Relaxed structures: Ga2Te5

In Ga2Te5, one Ga atom in 8 was replaced by Mo or Ru. All runs used one cell of 28 atoms, in which the atoms and the lattice relaxed.

Mo substituting for Ga in Ga2Te5 (I4/m), 1 in 8, spin-polarized, relaxed in r2SCAN (VASP):
{"group": "I-4", "cell": {"a": 11.495, "c": 13.966}, "sites": [["Ga", "2b", 0, 0, 0.5], ["Ga", "2c", 0, 0.5, 0.25], ["Ga", "2d", 0, 0.5, 0.75], ["Ga", "4e", 0, 0, 0.2519], ["Ga", "4f", 0, 0.5, 0.5003], ["Mo", "2a", 0, 0, 0], ["Te", "8g", 0.0016, 0.3259, 0.1252], ["Te", "8g", 0.0036, 0.8281, 0.8751], ["Te", "8g", 0.0043, 0.823, 0.3781], ["Te", "8g", 0.0049, 0.3258, 0.6246], ["Te", "8g", 0.2458, 0.248, 0.3762]]}

Mo substituting for Ga in Ga2Te5 (I4/m), 1 in 8, spin-polarized, relaxed in PBEsol (GPAW):
{"group": "I-4", "cell": {"a": 11.07, "c": 13.736}, "sites": [["Ga", "2b", 0, 0, 0.5], ["Ga", "2c", 0, 0.5, 0.25], ["Ga", "2d", 0, 0.5, 0.75], ["Ga", "4e", 0, 0, 0.2536], ["Ga", "4f", 0, 0.5, 0.5005], ["Mo", "2a", 0, 0, 0], ["Te", "8g", 0.0106, 0.3168, 0.125], ["Te", "8g", 0.0113, 0.8214, 0.8759], ["Te", "8g", 0.0146, 0.8136, 0.3787], ["Te", "8g", 0.0151, 0.3169, 0.6244], ["Te", "8g", 0.2458, 0.2479, 0.3772]]}

Ru substituting for Ga in Ga2Te5 (I4/m), 1 in 8, relaxed in r2SCAN (VASP):
28
Lattice="-8.187 0.0004 7.0299 -8.0644 -0.0651 -6.8857 0.0286 -8.0778 -6.9934" pbc="T T T"
Te -5.551 -6.67 -10.472
Ga -4.088 -8.031 -8.685
Ga -12.176 -8.11 -8.605
Ga -8.077 -4.035 -8.559
Te -2.675 -6.58 -6.963
Te -10.757 -6.716 -6.859
Te -6.648 -5.448 -6.854
Te -9.569 -2.629 -6.858
Ga -12.253 -8.071 -5.16
Ga -4.048 -8.029 -5.198
Ga -8.127 -4.07 -5.149
Te -5.543 -6.687 -3.479
Te -6.812 -2.512 -3.46
Te -9.535 -5.517 -3.434
Te -1.439 -5.366 -3.421
Te -12.243 -4.026 -3.393
Te -4.096 -3.958 -3.45
Te -2.661 -1.348 -3.422
Te -10.727 -1.416 -3.331
Ga -8.137 -4.034 -1.74
Te -6.561 -5.386 -0.102
Te -8.175 -8.017 0.042
Te -13.617 -1.495 0.104
Te -5.418 -1.464 0.057
Te -8.098 -0.179 0.168
Te -9.359 -2.924 0.349
Ru -7.978 -4.466 1.846
Te -6.933 -2.718 3.381

Ru substituting for Ga in Ga2Te5 (I4/m), 1 in 8, relaxed in PBEsol (GPAW) (doubtful: this method may have relaxed the cell to another structure than the given one):
28
Lattice="-7.9948 -0.1234 7.0094 -7.7967 -0.1502 -6.7732 -0.0378 -7.559 -6.9072" pbc="T T T"
Te -9.239 -5.44 -10.036
Ga -11.944 -7.724 -8.408
Ga -7.965 -3.741 -8.438
Te -2.932 -5.932 -6.917
Te -6.467 -5.241 -6.802
Te -10.477 -6.283 -6.711
Te -9.422 -2.401 -6.664
Ga -11.929 -7.736 -5.073
Ga -4.015 -7.588 -5.115
Ga -7.937 -3.872 -5.07
Te -13.505 -6.351 -3.452
Te -5.654 -6.369 -3.444
Te -3.999 -3.824 -3.431
Te -6.647 -2.234 -3.43
Te -9.215 -5.424 -3.339
Te -11.839 -3.897 -3.221
Te -10.245 -1.391 -3.18
Ga -7.893 -3.798 -1.688
Ga -4.102 -0.098 -1.649
Te -6.065 -4.965 -0.122
Te -5.249 -1.697 0.132
Te -8.092 -7.055 0.193
Te -13.363 -1.601 0.193
Te -7.92 -0.389 0.242
Te -9.137 -3.164 0.571
Ru -7.625 -4.829 1.953
Te -6.83 -2.717 3.269
Te -10.451 -1.436 3.649
